Pd2Ni (Pnma)

The starting structure is a calculated one from the Alexandria database (agm002168418).

The geometry is from r2SCAN (VASP, 450 eV cutoff) under symmetry constraints. Single-point runs followed with r2SCAN-L (VASP). Values from PBEsol (VASP) follow a separate relaxation.

Computing times, on virtual CPUs of a shared Intel Xeon server
Method | k-points | One run
r2SCAN (VASP) | 6×8×4 | 11 min on 16 CPUs
PBEsol (VASP) | 6×8×4 | 3 min on 8 CPUs
r2SCAN-L (VASP) | 6×8×4 | 3.7 min on 16 CPUs
One run is the wall time to compute the 12-atom cell from scratch, at fixed geometry with those k-points, plus any analysis of its bands, orbitals and charges, which differs between methods.

r2SCAN tends to overstate a metal's moments. r2SCAN-L is an orbital-free form of r2SCAN, which takes the density's Laplacian in place of the kinetic energy density. The density of states is a broadened average over interpolated bands, and can be 20% or more from the value at the Fermi level itself. The spins were started parallel.

data_Pd2Ni
_symmetry_space_group_name_H-M 'Pnma'
_symmetry_Int_Tables_number 62
_cell_length_a 5.325
_cell_length_b 3.882
_cell_length_c 7.953
_cell_angle_alpha 90
_cell_angle_beta 90
_cell_angle_gamma 90
loop_
_atom_site_label
_atom_site_fract_x
_atom_site_fract_y
_atom_site_fract_z
Ni1 0.1389 0.25 0.9119
Pd1 0.0925 0.25 0.2368
Pd2 0.1454 0.25 0.5765

Formation energy (eV/atom): r2SCAN gives 0.011, PBEsol gives 0.034
Spin moment per atom (μB): r2SCAN gives 0.50, PBEsol gives 0.46, r2SCAN-L gives 0.48
Volume per atom (Å³): r2SCAN gives 13.70, PBEsol gives 13.30
Density of states within 0.4 eV of E_F (states/eV per atom): r2SCAN gives 1.10, PBEsol gives 1.52, r2SCAN-L gives 1.29

It has no band gap in r2SCAN, and the states at the Fermi level are mainly Ni d and Pd d. With 8×11×5 k-points in place of 6×8×4, r2SCAN gives a spin moment per atom of 0.54 μB. r2SCAN in the program GPAW has no result, as it didn't converge within the allowed steps.